Relaxed structures: WPt2

In WPt2, a fraction x of the W atoms was replaced by Mo. Every composition used one cell of 12 atoms with 4 of these sites, and the atoms and the lattice relaxed.

WPt2 (C2/m), relaxed in r2SCAN (VASP):
{"group": "C2/m", "cell": {"a": 4.837, "b": 8.306, "c": 2.776, "beta": 125.0}, "sites": [["Pt", "4g", 0, 0.3368, 0], ["W", "2a", 0, 0, 0]]}

WPt2 (C2/m), relaxed in PBEsol (Quantum ESPRESSO):
{"group": "C2/m", "cell": {"a": 4.807, "b": 8.254, "c": 2.758, "beta": 125.0}, "sites": [["Pt", "4g", 0, 0.3367, 0], ["W", "2a", 0, 0, 0]]}

MoW3Pt8 (C2/m), relaxed in PBEsol (Quantum ESPRESSO):
{"group": "C2/m", "cell": {"a": 9.153, "b": 8.257, "c": 4.804, "beta": 99.54}, "sites": [["Mo", "2a", 0, 0, 0], ["Pt", "4g", 0, 0.3369, 0], ["Pt", "4h", 0, 0.1634, 0.5], ["Pt", "8j", 0.2495, 0.3366, 0.75], ["W", "2d", 0, 0.5, 0.5], ["W", "4i", 0.249, 0, 0.7502]]}

MoWPt4 (C2/m), relaxed in PBEsol (Quantum ESPRESSO):
{"group": "C2/m", "cell": {"a": 4.801, "b": 8.256, "c": 4.8, "beta": 110.11}, "sites": [["Mo", "2a", 0, 0, 0], ["Pt", "4g", 0, 0.3368, 0], ["Pt", "4h", 0, 0.1635, 0.5], ["W", "2d", 0, 0.5, 0.5]]}

Mo3WPt8 (C2/m), relaxed in PBEsol (Quantum ESPRESSO):
{"group": "C2/m", "cell": {"a": 9.129, "b": 8.257, "c": 4.796, "beta": 99.43}, "sites": [["Mo", "2a", 0, 0, 0], ["Mo", "4i", 0.249, 0, 0.7503], ["Pt", "4g", 0, 0.3367, 0], ["Pt", "4h", 0, 0.1636, 0.5], ["Pt", "8j", 0.2495, 0.3367, 0.7498], ["W", "2d", 0, 0.5, 0.5]]}
